Relaxed structures: Co4PdNi

In Co4PdNi, every Co atom was replaced by Mn, Rh, Ir or Pt. Each began in the structure of Co4PdNi, and the atoms and the lattice relaxed within its symmetry.

Co4PdNi (Amm2), spin-polarized, relaxed in r2SCAN (VASP):
{"group": "Amm2", "cell": {"a": 4.055, "b": 2.57, "c": 13.189}, "sites": [["Co", "2a", 0, 0, 0.438], ["Co", "2a", 0, 0, 0.7834], ["Co", "2b", 0.5, 0, 0.229], ["Co", "2b", 0.5, 0, 0.8888], ["Ni", "2b", 0.5, 0, 0.5506], ["Pd", "2a", 0, 0, 0.1102]]}

Rh4PdNi (Amm2), spin-polarized, relaxed in PBEsol (VASP):
{"group": "Amm2", "cell": {"a": 4.324, "b": 2.675, "c": 13.772}, "sites": [["Ni", "2b", 0.5, 0, 0.5542], ["Pd", "2a", 0, 0, 0.109], ["Rh", "2a", 0, 0, 0.4434], ["Rh", "2a", 0, 0, 0.7786], ["Rh", "2b", 0.5, 0, 0.2215], ["Rh", "2b", 0.5, 0, 0.8932]]}

Ir4PdNi (Amm2), relaxed in PBEsol (VASP):
{"group": "Amm2", "cell": {"a": 4.377, "b": 2.702, "c": 13.857}, "sites": [["Ir", "2a", 0, 0, 0.4439], ["Ir", "2a", 0, 0, 0.7775], ["Ir", "2b", 0.5, 0, 0.2209], ["Ir", "2b", 0.5, 0, 0.8944], ["Ni", "2b", 0.5, 0, 0.5543], ["Pd", "2a", 0, 0, 0.1091]]}

Pt4PdNi (Cmmm), spin-polarized, unstable to distortion according to a learned potential, relaxed in PBEsol (VASP):
{"group": "Cmmm", "cell": {"a": 2.698, "b": 13.875, "c": 4.637}, "sites": [["Ni", "2d", 0, 0, 0.5], ["Pd", "2b", 0, 0.5, 0], ["Pt", "4i", 0, 0.1651, 0], ["Pt", "4j", 0, 0.3411, 0.5]]}

Rh4PdNi (Amm2), held on the lattice of Co4PdNi, relaxed in r2SCAN (VASP):
{"group": "Amm2", "cell": {"a": 4.057, "b": 2.571, "c": 13.188}, "sites": [["Ni", "2b", 0.5, 0, 0.5551], ["Pd", "2a", 0, 0, 0.1081], ["Rh", "2a", 0, 0, 0.4447], ["Rh", "2a", 0, 0, 0.778], ["Rh", "2b", 0.5, 0, 0.22], ["Rh", "2b", 0.5, 0, 0.8941]]}

Rh4PdNi (Amm2), held on the lattice of Co4PdNi, relaxed in PBEsol (VASP):
{"group": "Amm2", "cell": {"a": 4.032, "b": 2.539, "c": 13.092}, "sites": [["Ni", "2b", 0.5, 0, 0.555], ["Pd", "2a", 0, 0, 0.1085], ["Rh", "2a", 0, 0, 0.445], ["Rh", "2a", 0, 0, 0.7781], ["Rh", "2b", 0.5, 0, 0.22], ["Rh", "2b", 0.5, 0, 0.8935]]}
